Relaxed structures: HfSi

One point defect at a time was put into HfSi: Si vacancy; B interstitial. The perfect cell has 32 atoms. Its lattice was held, and the atoms relaxed.

A neutral Si vacancy in HfSi (Pnma), 32-atom cell, relaxed in PBE (GPAW):
31
Lattice="-6.9128 0 -5.2541 6.9128 0 -5.2541 0 -7.5967 -5.2541" pbc="T T T"
Si 0.325 -6.647 -12.38
Si -3.18 -6.647 -11.25
Hf -1.23 -4.758 -11.169
Hf -5.716 -6.647 -9.845
Hf 1.208 -6.647 -9.843
Si -3.757 -4.759 -9.774
Si 3.201 -4.817 -9.847
Hf 1.226 -2.856 -9.83
Si -0.294 -4.744 -8.619
Si 6.621 -4.739 -8.606
Si -0.292 -0.958 -8.606
Hf -2.235 -6.647 -8.548
Hf 4.685 -6.647 -8.541
Hf -2.25 -2.857 -8.535
Hf 4.662 -2.841 -8.535
Si 0.269 -6.647 -7.151
Hf -4.666 -4.753 -7.208
Hf 2.236 -4.746 -7.229
Hf -4.677 -0.951 -7.229
Hf 2.247 -0.945 -7.208
Si -6.612 -2.853 -7.126
Si 0.301 -2.845 -7.126
Si -3.175 -2.859 -5.97
Si 3.738 -2.839 -5.97
Hf -1.223 -4.755 -5.919
Hf -1.23 -0.94 -5.915
Hf 5.69 -0.943 -5.919
Hf 1.226 -2.842 -4.576
Si 3.201 -0.88 -4.593
Si -3.757 -0.938 -4.52
Si -0.294 -0.953 -3.365

A neutral B interstitial in HfSi (Pnma), 32-atom cell, relaxed in PBE (GPAW):
33
Lattice="-6.9128 0 -5.2541 6.9128 0 -5.2541 0 -7.5967 -5.2541" pbc="T T T"
B 2.255 -6.647 -12.72
Si 0.276 -6.647 -12.4
Si -3.199 -6.647 -11.23
Si 3.65 -6.647 -11.243
Hf -1.242 -4.765 -11.169
Hf 1.175 -6.647 -9.875
Hf -5.729 -6.647 -9.786
Si -3.8 -4.726 -9.788
Si 3.092 -4.725 -9.773
Hf 1.137 -2.843 -9.843
Si -0.371 -4.78 -8.618
Si 6.543 -4.724 -8.604
Si -0.37 -0.974 -8.604
Hf -2.366 -6.647 -8.506
Hf 4.612 -6.647 -8.538
Hf 4.616 -2.853 -8.526
Hf -2.297 -2.844 -8.526
Hf 2.185 -4.75 -7.213
Hf -4.735 -4.465 -7.215
Hf 2.178 -1.232 -7.215
Hf -4.728 -0.947 -7.213
Si 0.25 -6.647 -7.116
Si 0.167 -2.922 -7.131
Si -6.746 -2.776 -7.131
Si 3.759 -2.905 -5.953
Si -3.154 -2.792 -5.953
Hf -1.295 -4.776 -5.894
Hf -1.242 -0.932 -5.914
Hf 5.618 -0.922 -5.894
Hf 1.137 -2.855 -4.589
Si -3.8 -0.971 -4.534
Si 3.092 -0.973 -4.519
Si -0.371 -0.917 -3.364
